Relaxed structures: K2ClBr

Films of K2ClBr with (110) faces were cut to different thicknesses. Each has the bulk's composition, and bare surfaces. Indices refer to the conventional cell of the ordered crystal (P4/mmm). On the cubic axes of the simpler crystal in which Cl and Br aren't told apart, (110) is of the type {100}. The in-plane lattice was held at the bulk's, and all atoms relaxed.

K2ClBr (P4/mmm), relaxed in PBE (VASP):
{"group": "P4/mmm", "cell": {"a": 4.636, "c": 6.556}, "sites": [["Br", "1c", 0.5, 0.5, 0], ["Cl", "1b", 0, 0, 0.5], ["K", "1a", 0, 0, 0], ["K", "1d", 0.5, 0.5, 0.5]]}

The (110) surface of K2ClBr (P4/mmm), 6.6 Å film, relaxed in PBE (VASP):
8
Lattice="6.5563 0 0 0 6.5567 0 0 0 16.2783" pbc="T T F"
Br 0 0 6.396
K 0 3.278 6.539
K 3.278 0 6.605
Cl 3.278 3.278 6.562
K 0 0 9.739
Cl 3.278 0 9.716
K 3.278 3.278 9.673
Br 0 3.278 9.882

The (110) surface of K2ClBr (P4/mmm), 9.8 Å film, relaxed in PBE (VASP):
12
Lattice="6.5563 0 0 0 6.5567 0 0 0 19.5567" pbc="T T F"
Br 0 0 6.396
K 0 3.278 6.477
K 3.278 0 6.637
Cl 3.278 3.278 6.593
K 0 0 9.778
Cl 3.278 0 9.778
Br 0 3.278 9.778
K 3.278 3.278 9.778
K 3.278 0 12.919
Cl 3.278 3.278 12.964
K 0 3.278 13.08
Br 0 0 13.161

The (110) surface of K2ClBr (P4/mmm), 13.1 Å film, relaxed in PBE (VASP):
16
Lattice="6.5563 0 0 0 6.5567 0 0 0 22.835" pbc="T T F"
Br 0 0 6.37
K 0 3.278 6.474
Cl 3.278 3.278 6.616
K 3.278 0 6.659
K 0 0 9.735
Cl 3.278 0 9.804
Br 0 3.278 9.776
K 3.278 3.278 9.797
K 3.278 0 13.038
Cl 3.278 3.278 13.031
Br 0 0 13.059
K 0 3.278 13.1
Cl 3.278 0 16.219
K 3.278 3.278 16.176
K 0 0 16.361
Br 0 3.278 16.465
